Monoclinic MgCd3Rh4Ge2 from first principles

This crystal was derived from Mg2Rh2Ge (Immm) by replacing 75% of the Mg by Cd in an ordered pattern.

How was it computed?
The geometry is from r2SCAN (500 eV cutoff) under symmetry constraints. Values from PBEsol and the machine-learned potential PET-OMat-S follow a separate relaxation.

Computing times, on virtual CPUs of a shared AMD EPYC server
Method | k-points | One run
r2SCAN | 7×7×7 | 4.2 min on 1 CPU
PBEsol | 7×7×7 | 2.4 min on 1 CPU
PET-OMat-S | n/a | under 1 s on 1 CPU
One run is the wall time to compute the 10-atom cell from scratch, at fixed geometry with those k-points, plus any analysis of its bands, orbitals and charges, which differs between methods.

The density of states is a broadened average over interpolated bands, and can be 20% or more from the value at the Fermi level itself.

Where are the atoms?
The crystal is monoclinic (Cm). Its primitive cell in POSCAR format:
MgCd3Rh4Ge2
1.0
-1.8588 2.8351 -4.1155
-1.8588 -2.8351 -4.1155
-5.6008 -2.8351 4.1267
Cd Mg Ge Rh
3 1 2 4
Direct
0.853 0.7008 0.1522
0.348 0.6989 0.6491
0.6544 0.3014 0.353
0.1443 0.2999 0.8445
0.7431 0.9848 0.7583
0.2542 0.0093 0.2449
0.2589 0.7432 0.9986
0.7582 0.7436 0.5004
0.7419 0.2603 0.9986
0.244 0.2578 0.5004

What does the calculation predict?
Property | Method and value
Formation energy (eV/atom) | r2SCAN gives −0.355, PBEsol gives −0.326, PET-OMat-S gives −0.334
Volume per atom (Å³) | r2SCAN gives 17.42, PBEsol gives 17.07, PET-OMat-S gives 18.07
Bulk modulus (GPa) | PBEsol gives 124, PET-OMat-S gives 100
Density of states within 0.4 eV of E_F (states/eV per atom) | r2SCAN gives 0.40, PBEsol gives 0.42
Shear modulus (GPa) | PBEsol gives 45, PET-OMat-S gives 37

It has no band gap in r2SCAN.

What is known of its stability?
At 0 K, r2SCAN finds no imaginary vibration at the zone centre, though PET-OMat-S finds it unstable, with imaginary vibration in a supercell of 80 atoms (down to 37i cm⁻¹).